Trigonal Hf2WMo3N6 from first principles

Hf2WMo3N6 was modelled from Zr2WMo3N6 (P3m1; itself made from MoN by substitution) by replacing Zr by Hf.

Structure relaxed by r2SCAN in the program VASP. Relaxed separately: PBEsol (VASP) and the machine-learned potential PET-OMAD-S.

Computing times, on virtual CPUs of a shared Intel Xeon server
Method | k-points | One run
r2SCAN (VASP) | 14×14×2 | not given
r2SCAN (GPAW) | 14×14×2 | 5.5 min on 8 CPUs
PBEsol (VASP) | 14×14×2 | not given
LAK (VASP) | 14×14×2 | not given
PET-OMAD-S | n/a | under 1 s on 1 CPU
One run is the wall time to compute the 12-atom cell from scratch, at fixed geometry with those k-points, plus any analysis of its bands, orbitals and charges, which differs between methods.

A machine-learned potential finds that this structure, once disturbed, distorts and gains at least 18 meV per atom. The density of states is a broadened average over interpolated bands, and can be 20% or more from the value at the Fermi level itself. A review of the runs doubts the density of states, as the average over energy may be far from the value at the Fermi level itself, and can even change the other way.

Property | r2SCAN | PBEsol | PET-OMAD-S
Formation energy (eV/atom) | −0.797 | −0.884 | −0.837
Volume per atom (Å³) | 10.58 | 10.37 | 10.40
Bulk modulus (GPa) | n/a | n/a | 310
Density of states within 0.4 eV of E_F (states/eV per atom) | 0.35 | 0.35 | n/a

It has no band gap in r2SCAN.

At 0 K, PET-OMAD-S finds it unstable, with imaginary vibration in a supercell of 48 atoms (down to 222i cm⁻¹).

{"space_group": "P3m1 (No. 156)", "abc_angstrom": [2.913, 2.913, 17.275], "angles": [90, 90, 120], "sites": [["N", "1c", 0.6667, 0.3333, 0.0851], ["N", "1b", 0.3333, 0.6667, 0.2479], ["N", "1c", 0.6667, 0.3333, 0.4122], ["N", "1b", 0.3333, 0.6667, 0.5837], ["N", "1c", 0.6667, 0.3333, 0.7486], ["N", "1b", 0.3333, 0.6667, 0.9218], ["Hf", "1a", 0, 0, 0.4983], ["Hf", "1a", 0, 0, 0.8339], ["Mo", "1a", 0, 0, 0.1681], ["Mo", "1a", 0, 0, 0.3303], ["Mo", "1a", 0, 0, 0.6661], ["W", "1a", 0, 0, 0.0039]]}